Relaxed structures: La3Ir2

The amount of Sr in La3Ir2 was varied, by putting it in place of one La atom (10-fold site) in cells of 30 and 15 atoms. In each cell the atoms and the lattice relaxed.

La3Ir2 (R-3), relaxed in r2SCAN:
{"group": "R-3", "cell": {"a": 8.914, "c": 17.515}, "sites": [["Ir", "18f", 0.0165, 0.619, 0.5717], ["La", "3a", 0, 0, 0], ["La", "6c", 0, 0, 0.1964], ["La", "18f", 0.0117, 0.2687, 0.5939]]}

La3Ir2 (R-3), relaxed in r2SCAN+SOC:
{"group": "R-3", "cell": {"a": 8.912, "c": 17.514}, "sites": [["Ir", "18f", 0.0158, 0.6172, 0.571], ["La", "3a", 0, 0, 0], ["La", "6c", 0, 0, 0.1965], ["La", "18f", 0.0114, 0.2688, 0.5938]]}

La3Ir2 (R-3), relaxed in HSE06:
{"group": "R-3", "cell": {"a": 8.922, "c": 17.465}, "sites": [["Ir", "18f", 0.0182, 0.6184, 0.5704], ["La", "3a", 0, 0, 0], ["La", "6c", 0, 0, 0.1978], ["La", "18f", 0.0136, 0.2689, 0.5946]]}

La3Ir2 (R-3), relaxed in HISS+SOC:
{"group": "R-3", "cell": {"a": 8.934, "c": 17.527}, "sites": [["Ir", "18f", 0.0178, 0.6158, 0.5689], ["La", "3a", 0, 0, 0], ["La", "6c", 0, 0, 0.1977], ["La", "18f", 0.0137, 0.2697, 0.5949]]}

Sr substituting for La (10-fold site) in La3Ir2 (R-3), 5.56% Sr, relaxed in r2SCAN:
{"group": "R3", "cell": {"a": 8.952, "c": 34.838}, "sites": [["Ir", "9b", 0.0101, 0.619, 0.7127], ["Ir", "9b", 0.0152, 0.6231, 0.2144], ["Ir", "9b", 0.0661, 0.3501, 0.6193], ["Ir", "9b", 0.0661, 0.3649, 0.1193], ["La", "3a", 0, 0, 0.002], ["La", "3a", 0, 0, 0.401], ["La", "3a", 0, 0, 0.4998], ["La", "3a", 0, 0, 0.5984], ["La", "3a", 0, 0, 0.9027], ["La", "9b", 0.0112, 0.2672, 0.7033], ["La", "9b", 0.0117, 0.2719, 0.2032], ["La", "9b", 0.0742, 0.6761, 0.463], ["La", "9b", 0.0767, 0.6791, 0.9632], ["Sr", "3a", 0, 0, 0.1008]]}

Sr substituting for La (10-fold site) in La3Ir2 (R-3), 5.56% Sr, relaxed in PBEsol:
{"group": "R3", "cell": {"a": 8.857, "c": 34.008}, "sites": [["Ir", "9b", 0.0176, 0.403, 0.7144], ["Ir", "9b", 0.0313, 0.4038, 0.2147], ["Ir", "9b", 0.0624, 0.7179, 0.6199], ["Ir", "9b", 0.0635, 0.7137, 0.1186], ["La", "3a", 0, 0, 0.0981], ["La", "3a", 0, 0, 0.4008], ["La", "3a", 0, 0, 0.5], ["La", "3a", 0, 0, 0.5997], ["La", "3a", 0, 0, 0.998], ["La", "9b", 0.0091, 0.7442, 0.2038], ["La", "9b", 0.0124, 0.7474, 0.7036], ["La", "9b", 0.0768, 0.3986, 0.4634], ["La", "9b", 0.0808, 0.4028, 0.9631], ["Sr", "3a", 0, 0, 0.8983]]}

Sr substituting for La (10-fold site) in La3Ir2 (R-3), 5.56% Sr, relaxed in r2SCAN+SOC:
{"group": "R3", "cell": {"a": 8.959, "c": 34.775}, "sites": [["Ir", "9b", 0.01, 0.6165, 0.7133], ["Ir", "9b", 0.0146, 0.6206, 0.2147], ["Ir", "9b", 0.0674, 0.3493, 0.6189], ["Ir", "9b", 0.0682, 0.3641, 0.1188], ["La", "3a", 0, 0, 0.0021], ["La", "3a", 0, 0, 0.4007], ["La", "3a", 0, 0, 0.4997], ["La", "3a", 0, 0, 0.5985], ["La", "3a", 0, 0, 0.9026], ["La", "9b", 0.0116, 0.2677, 0.7033], ["La", "9b", 0.0117, 0.2724, 0.2031], ["La", "9b", 0.0743, 0.6764, 0.463], ["La", "9b", 0.0763, 0.6791, 0.9633], ["Sr", "3a", 0, 0, 0.1011]]}

Sr substituting for La (10-fold site) in La3Ir2 (R-3), 5.56% Sr, relaxed in HSE06:
{"group": "R3", "cell": {"a": 8.976, "c": 34.65}, "sites": [["Ir", "9b", 0.0113, 0.6185, 0.7135], ["Ir", "9b", 0.0173, 0.622, 0.215], ["Ir", "9b", 0.0697, 0.3527, 0.6187], ["Ir", "9b", 0.0722, 0.3672, 0.1183], ["La", "3a", 0, 0, 0.0026], ["La", "3a", 0, 0, 0.4002], ["La", "3a", 0, 0, 0.4998], ["La", "3a", 0, 0, 0.5989], ["La", "3a", 0, 0, 0.9023], ["La", "9b", 0.0125, 0.2667, 0.7029], ["La", "9b", 0.0137, 0.2724, 0.203], ["La", "9b", 0.0767, 0.6798, 0.4632], ["La", "9b", 0.0782, 0.6816, 0.9636], ["Sr", "3a", 0, 0, 0.1019]]}

Sr substituting for La (10-fold site) in La3Ir2 (R-3), 11.1% Sr, relaxed in r2SCAN:
{"group": "R3", "cell": {"a": 9.006, "c": 17.284}, "sites": [["Ir", "9b", 0.0329, 0.6285, 0.5723], ["Ir", "9b", 0.0516, 0.3418, 0.7593], ["La", "3a", 0, 0, 0.0035], ["La", "3a", 0, 0, 0.8029], ["La", "9b", 0.0115, 0.2701, 0.5918], ["La", "9b", 0.0744, 0.6785, 0.0736], ["Sr", "3a", 0, 0, 0.2029]]}

Sr substituting for La (10-fold site) in La3Ir2 (R-3), 11.1% Sr, relaxed in PBEsol:
{"group": "R3", "cell": {"a": 8.903, "c": 16.923}, "sites": [["Ir", "9b", 0.0323, 0.6254, 0.5711], ["Ir", "9b", 0.0564, 0.3431, 0.7603], ["La", "3a", 0, 0, 0.0038], ["La", "3a", 0, 0, 0.802], ["La", "9b", 0.0107, 0.267, 0.5918], ["La", "9b", 0.0765, 0.6785, 0.0735], ["Sr", "3a", 0, 0, 0.2041]]}

Sr substituting for La (10-fold site) in La3Ir2 (R-3), 11.1% Sr, relaxed in r2SCAN+SOC:
{"group": "R3", "cell": {"a": 9.013, "c": 17.249}, "sites": [["Ir", "9b", 0.0318, 0.6262, 0.5712], ["Ir", "9b", 0.0543, 0.3417, 0.7604], ["La", "3a", 0, 0, 0.0033], ["La", "3a", 0, 0, 0.8026], ["La", "9b", 0.0116, 0.2702, 0.592], ["La", "9b", 0.0741, 0.679, 0.0734], ["Sr", "3a", 0, 0, 0.203]]}

Sr substituting for La (10-fold site) in La3Ir2 (R-3), 11.1% Sr, relaxed in HSE06:
{"group": "R3", "cell": {"a": 9.047, "c": 17.144}, "sites": [["Ir", "9b", 0.036, 0.623, 0.5704], ["Ir", "9b", 0.0538, 0.3428, 0.7608], ["La", "3a", 0, 0, 0.0046], ["La", "3a", 0, 0, 0.8013], ["La", "9b", 0.0168, 0.2718, 0.5923], ["La", "9b", 0.0769, 0.6805, 0.0728], ["Sr", "3a", 0, 0, 0.2055]]}

Sr substituting for La (10-fold site) in La3Ir2 (R-3), 11.1% Sr, relaxed in HISS+SOC:
{"group": "R3", "cell": {"a": 9.105, "c": 17.025}, "sites": [["Ir", "9b", 0.0352, 0.6167, 0.5676], ["Ir", "9b", 0.0592, 0.3429, 0.7631], ["La", "3a", 0, 0, 0.0049], ["La", "3a", 0, 0, 0.7998], ["La", "9b", 0.02, 0.2727, 0.593], ["La", "9b", 0.0783, 0.6828, 0.0722], ["Sr", "3a", 0, 0, 0.2073]]}
